Relaxed structures from a DFT study of Se on N's site in BN (P63/mmc)

They can include metastable forms and reference structures, such as a clean host or a free molecule. Learned potentials proposed many of the starting structures, and made any amorphous part.

A periodic cell (B48N47Se, net moment 1 μB), relaxed in HSE06:
96
Lattice="3.7508 -6.4965 6.5286 -7.5016 0 6.5286 -5.001 -8.662 0" pbc="T T T"
N -6.254 -7.94 1.538
N -3.748 -7.941 1.548
N -5.001 -5.773 1.547
B -1.25 -0.721 1.546
B -3.749 -9.384 1.57
B -5.001 -7.218 1.551
B -2.498 -7.22 1.598
N -2.497 -5.776 1.58
B -3.75 -5.054 1.562
B -1.246 -5.056 1.629
N -3.751 -3.609 1.573
N -1.247 -3.612 1.586
B -2.499 -2.889 1.566
B 0.002 -2.888 1.604
N -2.502 -1.445 1.559
N 0.001 -1.445 1.558
B -7.51 -10.116 4.694
B -4.996 -10.122 4.725
N -6.257 -9.41 4.667
N -3.731 -9.42 4.707
N -7.539 -7.204 4.697
N -2.459 -7.213 4.731
N -6.279 -5.017 4.729
N -3.729 -5.029 4.705
B -3.744 -3.59 4.716
N -2.495 -2.887 4.722
N -4.995 -11.557 4.796
B -2.48 -10.129 4.776
N -8.754 -9.379 4.76
N -1.241 -9.385 4.834
B -6.355 -7.994 4.821
B -3.642 -8.003 4.85
B -8.779 -7.935 4.752
B -1.219 -7.94 4.806
B -7.522 -5.759 4.767
B -2.482 -5.767 4.758
N -1.24 -5.048 4.822
B -6.265 -3.579 4.787
B -1.243 -3.61 4.779
N -5.001 -2.878 4.783
B -5 -1.438 4.828
B -3.745 -12.275 4.864
N -2.491 -11.561 4.852
N 0.015 -7.214 4.907
B 0.007 -5.772 4.896
B -5.005 -5.648 4.856
N 1.252 -5.05 4.939
Se -5.012 -7.215 5.999
B -3.752 -13.714 8.093
N -3.753 -12.268 8.116
B -2.5 -11.549 8.125
N -10 -10.107 8.139
B -0.002 -7.219 8.127
N -0.005 -5.775 8.12
N -6.252 -12.271 8.172
B -7.501 -11.55 8.208
B -5.001 -11.546 8.18
N -7.501 -10.106 8.235
N -2.501 -10.105 8.197
B -8.751 -9.385 8.196
B -1.25 -9.384 8.168
N -8.749 -7.942 8.205
N -1.252 -7.941 8.199
B -1.253 -5.054 8.181
N -6.25 -3.61 8.212
N -3.75 -3.609 8.238
B -5 -2.887 8.201
N -5.001 -10.102 8.284
B -3.745 -9.385 8.344
B -7.504 -7.223 8.347
B -2.496 -7.222 8.345
N -7.497 -5.778 8.275
N -2.504 -5.777 8.286
B -6.249 -5.048 8.35
B -6.255 -9.385 8.36
B -3.752 -5.048 8.361
N -6.264 -7.948 8.509
N -3.737 -7.948 8.501
B -5 -7.219 8.505
N -5.001 -5.76 8.507
B -7.505 -14.436 11.45
N -6.264 -13.708 11.38
B -8.746 -12.277 11.441
B -6.257 -12.265 11.406
N -7.502 -11.547 11.437
N -5.012 -11.538 11.383
B -7.497 -10.105 11.432
B -5.005 -10.097 11.437
N -3.758 -9.369 11.426
N -2.495 -7.215 11.448
N -8.75 -13.716 11.484
N -6.251 -9.379 11.475
B -6.241 -7.936 11.479
B -3.749 -7.929 11.469
N -4.996 -7.211 11.513
B -5 -5.77 11.494

A periodic cell (B48N47Se, charge -1), relaxed in HSE06:
96
Lattice="3.7508 -6.4965 6.5286 -7.5016 0 6.5286 -5.001 -8.662 0" pbc="T T T"
N -6.257 -7.939 1.524
N -3.748 -7.94 1.531
N -5 -5.772 1.53
N 0 -1.445 1.549
B -1.25 -0.719 1.543
B -3.751 -9.381 1.565
B -5.002 -7.218 1.561
B -2.499 -7.221 1.594
N -2.495 -5.776 1.571
B -3.75 -5.055 1.557
B -1.242 -5.059 1.63
N -3.749 -3.609 1.569
N -1.247 -3.613 1.587
B -2.498 -2.889 1.566
B 0.003 -2.887 1.606
N -2.502 -1.445 1.556
N -6.24 -9.391 4.629
B -7.488 -10.102 4.706
B -4.999 -10.115 4.697
N -3.753 -9.396 4.67
B -6.233 -7.924 4.721
N -7.511 -7.202 4.652
N -2.491 -7.206 4.688
B -7.513 -5.765 4.726
B -5.004 -5.789 4.749
B -2.49 -5.769 4.723
N -3.737 -5.054 4.658
N -6.267 -5.046 4.68
B -3.745 -3.617 4.722
N -2.494 -2.887 4.738
N -4.996 -11.557 4.796
B -2.508 -10.103 4.778
N -8.745 -9.381 4.773
N -1.254 -9.378 4.839
B -8.745 -7.932 4.753
B -3.76 -7.935 4.759
B -1.255 -7.93 4.803
N -1.24 -5.048 4.818
B -6.253 -3.613 4.784
B -1.245 -3.609 4.785
N -4.997 -2.888 4.792
B -4.992 -1.445 4.839
B -3.749 -12.273 4.867
N -2.5 -11.549 4.855
N 0 -7.214 4.906
B 0.002 -5.771 4.895
N 1.254 -5.053 4.94
Se -5.01 -7.22 6.148
B -3.754 -13.713 8.09
N -3.754 -12.267 8.107
B -2.498 -11.549 8.122
N -10.002 -10.105 8.135
B -0.002 -7.219 8.132
N -0.006 -5.775 8.119
N -6.252 -12.271 8.178
B -7.502 -11.549 8.219
B -5.001 -11.542 8.181
N -2.499 -10.107 8.203
B -8.752 -9.385 8.2
B -1.249 -9.385 8.173
N -8.752 -7.943 8.212
N -1.249 -7.941 8.215
B -1.258 -5.055 8.186
N -6.251 -3.607 8.225
B -5.001 -2.885 8.207
N -7.503 -10.108 8.251
N -5 -10.099 8.295
N -7.495 -5.78 8.285
N -2.506 -5.778 8.302
N -3.751 -3.607 8.255
B -6.259 -9.381 8.382
B -3.74 -9.381 8.363
B -7.503 -7.229 8.367
B -5.001 -7.219 8.402
B -2.498 -7.229 8.37
B -6.244 -5.047 8.371
B -3.757 -5.047 8.385
N -3.725 -7.955 8.547
N -6.277 -7.956 8.556
N -5.001 -5.745 8.553
B -7.495 -14.435 11.448
N -6.248 -13.709 11.382
B -8.753 -12.269 11.439
B -6.255 -12.265 11.401
N -7.506 -11.544 11.436
N -5.012 -11.541 11.371
B -7.508 -10.098 11.431
B -5.005 -10.102 11.43
N -3.751 -9.384 11.424
N -2.492 -7.217 11.449
N -8.747 -13.713 11.479
N -6.255 -9.38 11.473
B -6.252 -7.936 11.469
B -3.746 -7.941 11.46
N -4.997 -7.218 11.508
B -4.997 -5.775 11.486

A periodic cell (B48N47Se, charge +1), relaxed in DD-RSH-CAM:
96
Lattice="3.7508 -6.4965 6.5286 -7.5016 0 6.5286 -5.001 -8.662 0" pbc="T T T"
B -3.75 -9.385 1.602
N -6.252 -7.94 1.583
N -3.75 -7.94 1.598
B -5.001 -7.218 1.577
B -2.498 -7.219 1.622
N -5.002 -5.774 1.594
N -2.498 -5.776 1.61
B -3.75 -5.053 1.592
B -1.248 -5.054 1.637
N -3.752 -3.609 1.594
N -1.249 -3.611 1.603
B -2.5 -2.888 1.585
B 0.002 -2.889 1.618
N -2.502 -1.444 1.58
N 0.001 -1.445 1.591
B -1.251 -0.723 1.577
B -7.536 -10.127 4.7
N -6.278 -9.428 4.702
N -3.707 -9.44 4.738
N -7.564 -7.216 4.734
N -3.724 -5.004 4.729
B -3.748 -3.565 4.717
N -2.497 -2.886 4.724
N -4.997 -11.551 4.799
N -2.486 -11.573 4.844
B -2.451 -10.152 4.776
B -4.994 -10.127 4.753
N -8.77 -9.383 4.752
N -1.223 -9.396 4.82
B -1.185 -7.954 4.796
B -8.81 -7.943 4.754
N -2.43 -7.223 4.755
B -7.525 -5.759 4.79
B -2.477 -5.766 4.775
N -6.283 -4.993 4.754
N -1.245 -5.05 4.817
B -6.276 -3.551 4.778
B -1.246 -3.609 4.779
N -5.008 -2.866 4.77
B -5.019 -1.43 4.808
B -3.744 -12.278 4.853
B -3.546 -8.059 4.9
B -6.447 -8.049 4.88
N 0.029 -7.214 4.878
B 0.01 -5.773 4.873
B -5.005 -5.545 4.901
N 1.249 -5.049 4.909
Se -4.997 -7.218 5.827
B -3.753 -13.714 8.121
N -3.752 -12.27 8.142
B -2.501 -11.548 8.146
B -0.003 -7.219 8.136
N -0.003 -5.775 8.134
N -6.252 -12.271 8.173
B -7.501 -11.549 8.201
B -5.002 -11.548 8.183
N -10.001 -10.106 8.159
N -7.5 -10.105 8.221
N -2.503 -10.104 8.195
B -8.751 -9.385 8.198
B -1.251 -9.383 8.169
N -8.748 -7.94 8.206
N -1.254 -7.94 8.187
B -1.252 -5.053 8.18
N -6.25 -3.612 8.206
N -3.751 -3.611 8.223
B -5 -2.887 8.199
N -5.001 -10.103 8.259
B -6.253 -9.385 8.322
B -3.749 -9.384 8.311
B -7.502 -7.22 8.315
B -2.498 -7.219 8.308
N -7.498 -5.777 8.253
N -2.504 -5.776 8.255
B -6.25 -5.05 8.315
B -3.75 -5.05 8.322
N -6.256 -7.943 8.442
N -3.746 -7.943 8.435
N -5.001 -5.769 8.443
B -5 -7.218 8.495
B -7.517 -14.434 11.424
N -6.276 -13.71 11.37
B -8.74 -12.283 11.422
B -6.257 -12.27 11.395
N -7.496 -11.554 11.422
N -5.004 -11.544 11.38
B -7.482 -10.115 11.41
B -5.003 -10.098 11.415
N -6.243 -9.382 11.445
N -3.765 -9.359 11.398
B -6.233 -7.94 11.45
B -3.757 -7.922 11.44
N -2.509 -7.209 11.419
N -8.757 -13.717 11.459
N -4.999 -7.208 11.479
B -5.004 -5.769 11.464

A periodic cell (B48N47Se, net moment 1 μB), relaxed in DD-RSH-CAM:
96
Lattice="3.7508 -6.4965 6.5286 -7.5016 0 6.5286 -5.001 -8.662 0" pbc="T T T"
B -3.75 -9.383 1.586
N -6.254 -7.94 1.551
N -3.749 -7.94 1.562
B -5.001 -7.218 1.568
B -2.499 -7.22 1.61
N -5.001 -5.773 1.561
N -2.497 -5.776 1.593
B -3.749 -5.055 1.578
B -1.245 -5.056 1.636
N -3.75 -3.61 1.588
N -1.248 -3.612 1.599
B -2.499 -2.889 1.582
B 0.002 -2.888 1.615
N -2.502 -1.444 1.574
N 0 -1.445 1.573
B -1.25 -0.721 1.563
B -7.512 -10.116 4.712
B -4.995 -10.124 4.74
N -6.259 -9.414 4.684
N -3.728 -9.421 4.721
N -7.544 -7.204 4.71
N -2.455 -7.213 4.736
N -6.28 -5.013 4.733
N -3.727 -5.024 4.711
B -3.741 -3.588 4.727
N -2.494 -2.885 4.737
N -4.994 -11.558 4.8
N -2.49 -11.563 4.849
B -2.479 -10.132 4.783
N -8.758 -9.382 4.767
N -1.241 -9.385 4.83
B -6.368 -8.001 4.828
B -8.781 -7.936 4.76
B -1.215 -7.939 4.803
B -7.524 -5.757 4.772
B -2.48 -5.765 4.762
N -1.237 -5.049 4.818
B -6.267 -3.576 4.785
B -1.243 -3.61 4.785
N -5.001 -2.877 4.783
B -5.005 -1.437 4.824
B -3.745 -12.277 4.858
B -3.63 -8.008 4.856
N 0.019 -7.215 4.887
B 0.011 -5.772 4.88
B -5.005 -5.634 4.856
N 1.256 -5.052 4.918
Se -5.009 -7.218 5.978
B -3.752 -13.714 8.109
N -3.753 -12.269 8.129
B -2.5 -11.549 8.137
B -0.002 -7.219 8.139
N -0.004 -5.775 8.133
N -6.252 -12.271 8.182
B -7.502 -11.549 8.215
B -5.001 -11.546 8.186
N -10.001 -10.106 8.154
N -7.501 -10.106 8.239
N -2.501 -10.105 8.203
B -8.751 -9.385 8.203
B -1.249 -9.384 8.175
N -8.75 -7.942 8.211
N -1.252 -7.941 8.204
B -1.254 -5.054 8.188
N -6.25 -3.61 8.216
N -3.751 -3.609 8.242
B -5 -2.887 8.206
N -5.001 -10.102 8.277
B -6.255 -9.384 8.348
B -3.745 -9.384 8.334
B -7.503 -7.224 8.336
B -2.498 -7.223 8.335
N -7.496 -5.779 8.268
N -2.505 -5.777 8.278
B -6.248 -5.049 8.338
B -3.754 -5.049 8.35
N -6.264 -7.949 8.488
N -3.736 -7.949 8.482
B -5 -7.219 8.461
N -5.001 -5.76 8.488
B -7.507 -14.434 11.433
N -6.264 -13.71 11.376
B -8.744 -12.276 11.428
B -6.258 -12.267 11.398
N -7.5 -11.546 11.427
N -5.014 -11.538 11.377
B -7.498 -10.104 11.419
B -5.006 -10.096 11.419
N -3.759 -9.368 11.407
B -3.751 -7.929 11.445
N -2.499 -7.212 11.43
N -8.751 -13.714 11.464
N -6.251 -9.381 11.453
B -6.24 -7.938 11.454
N -4.996 -7.212 11.486
B -4.998 -5.772 11.469

A periodic cell (B48N47Se, charge -1), relaxed in DD-RSH-CAM:
96
Lattice="3.7508 -6.4965 6.5286 -7.5016 0 6.5286 -5.001 -8.662 0" pbc="T T T"
N -6.255 -7.941 1.537
N -3.75 -7.941 1.545
N -5 -5.771 1.544
B -3.75 -9.381 1.579
B -5.002 -7.217 1.577
B -2.502 -7.222 1.607
N -2.495 -5.777 1.583
B -3.749 -5.056 1.571
B -1.243 -5.059 1.636
N -3.749 -3.61 1.581
N -1.246 -3.612 1.596
B -2.498 -2.89 1.577
B 0.001 -2.884 1.615
N -2.502 -1.446 1.568
N 0 -1.442 1.563
B -1.252 -0.719 1.556
N -6.244 -9.399 4.649
B -7.493 -10.105 4.712
B -4.997 -10.117 4.707
N -3.748 -9.402 4.687
B -6.252 -7.937 4.742
N -7.516 -7.201 4.67
N -2.482 -7.205 4.699
B -7.516 -5.764 4.733
B -2.489 -5.767 4.726
N -6.272 -5.04 4.693
N -3.735 -5.046 4.671
B -3.745 -3.611 4.725
N -2.494 -2.887 4.744
N -4.996 -11.559 4.796
B -2.503 -10.108 4.78
N -8.747 -9.378 4.775
N -1.251 -9.381 4.834
B -8.75 -7.929 4.758
B -3.739 -7.945 4.778
B -1.248 -7.932 4.798
B -5.006 -5.766 4.767
N -1.238 -5.048 4.812
B -6.257 -3.608 4.78
B -1.245 -3.61 4.783
N -4.999 -2.886 4.789
B -4.992 -1.444 4.831
B -3.749 -12.274 4.858
N -2.498 -11.552 4.851
N 0.003 -7.213 4.888
B 0.005 -5.772 4.879
N 1.255 -5.052 4.921
Se -5.009 -7.225 6.132
B -3.752 -13.714 8.104
N -3.753 -12.268 8.121
B -2.498 -11.549 8.136
N -10.002 -10.106 8.148
B -0.001 -7.219 8.141
N -0.005 -5.775 8.131
N -6.252 -12.271 8.188
B -7.502 -11.548 8.227
B -5 -11.544 8.19
N -2.496 -10.107 8.208
B -8.754 -9.384 8.21
B -1.247 -9.385 8.181
N -8.755 -7.943 8.217
N -1.247 -7.942 8.217
B -1.256 -5.055 8.194
N -6.253 -3.604 8.227
B -5.001 -2.885 8.215
N -7.505 -10.108 8.254
N -5 -10.101 8.29
N -7.495 -5.778 8.277
N -2.506 -5.776 8.294
N -3.751 -3.605 8.258
B -6.26 -9.382 8.372
B -3.739 -9.383 8.354
B -7.505 -7.229 8.357
B -5.001 -7.22 8.367
B -2.496 -7.227 8.359
B -6.244 -5.045 8.36
B -3.758 -5.046 8.375
N -6.278 -7.956 8.523
N -3.722 -7.956 8.516
N -5.002 -5.745 8.522
B -7.498 -14.437 11.436
N -6.253 -13.711 11.378
B -8.752 -12.271 11.43
B -6.255 -12.267 11.396
N -7.504 -11.546 11.427
N -5.014 -11.539 11.368
B -7.507 -10.101 11.42
B -5.005 -10.1 11.416
N -3.753 -9.38 11.409
B -6.25 -7.936 11.446
B -3.748 -7.937 11.438
N -2.493 -7.218 11.433
N -8.747 -13.714 11.462
N -6.255 -9.38 11.454
N -4.999 -7.217 11.486
B -4.997 -5.775 11.463
